Computed properties of MnWN2 (P63/mmc)

The starting structure is a calculated one from the Alexandria database (agm002163128).

Structure relaxed by PBEsol in the program VASP. Also run on that structure: the hybrid HSE06 (our DFT code).

Computing times, on virtual CPUs of a shared AMD EPYC server
Method | k-points | One run
PBEsol (VASP) | 15×15×4 | not given
MGGAC (VASP) | 15×15×4 | not given
r2SCAN (our DFT code) | 15×15×4 | 47 s on 1 CPU
HSE03 (our DFT code) | 9×9×2 | 49 s on 2 CPUs
HSE06 (our DFT code) | 12×12×3 | 65 s on 8 CPUs
RPA@PBEsol (VASP) | n/a | not given
One run is the wall time to compute the 8-atom cell from scratch, at fixed geometry with those k-points, plus any analysis of its bands, orbitals and charges, which differs between methods. The RPA's time for a cell covers about twenty starts of its program, on the primitive cell and several k-meshes, which count as one run.

The formation energy's elemental references include antiferromagnetic fcc Mn. The anisotropy is the energy with the spins across an axis, as a mean over such directions, less that with them along it. Here that axis is the crystal's main axis of symmetry. It is the spin-orbit part alone, with no dipolar or shape energy, for a perfectly ordered crystal at 0 K, from the magnetic force theorem on a finer k-mesh than the one listed (in the first method, 26×26×6). In tests on 17 metals, PBEsol gave the measured sign for 16, but came within a factor of two for only 10. HSE06 tends to make a metal's bands too wide and its moments too large, so a GGA is often nearer to measurement. Bulk MnWN2 was computed with parallel spins. At its relaxed geometry under PBEsol, the lower of two antiparallel starts ends within 15 meV per magnetic atom, so the true order is left open.

data_MnWN2
_symmetry_space_group_name_H-M 'P63/mmc'
_symmetry_Int_Tables_number 194
_cell_length_a 2.834
_cell_length_b 2.834
_cell_length_c 10.605
_cell_angle_alpha 90
_cell_angle_beta 90
_cell_angle_gamma 120
loop_
_atom_site_label
_atom_site_fract_x
_atom_site_fract_y
_atom_site_fract_z
N1 0.3333 0.6667 0.1222
Mn1 0 0 0
W1 0 0 0.25

At 0 K, PBEsol in our DFT code finds no imaginary vibration at the zone centre, though the machine-learned potential SevenNet-0 finds it unstable, with imaginary vibration in a supercell of 32 atoms (down to 83i cm⁻¹). The RPA's numerical error is about 5 meV per atom in a crystal with a clear gap and 15 in one without (40 in a magnetic metal), or at times three times that, so it doesn't resolve smaller differences. Its formation energies count from magnetic elements whose own energies can be 0.1 to 0.2 eV per atom off. In RPA@PBEsol (VASP), at the PBEsol geometry and so with some strain energy, this crystal's formation energy from the elements is −0.341 eV/atom.

Method | Formation energy (eV/atom) | Spin moment per atom (μB) | Volume per atom (Å³) | Magnetocrystalline anisotropy (positive for an easy axis), in meV/atom
PBEsol | −0.523 | 0.62 | 9.22 | −0.167
HSE06 | n/a | 1.25 | n/a | n/a

It has no band gap in PBEsol, and the states at the Fermi level are mainly Mn d. It has none in HSE06 either. LDA in our DFT code disagrees on the magnetocrystalline anisotropy (positive for an easy axis), giving −0.237 meV/atom. The machine-learned potential SevenNet-0 disagrees on the formation energy, giving −0.390 eV/atom. PBEsol+DMFT in the program w2dynamics has no result, as its Monte Carlo chains stayed in different states.

A sample of this composition has been made, with a cell that fits P63mc (Grins et al., 1995).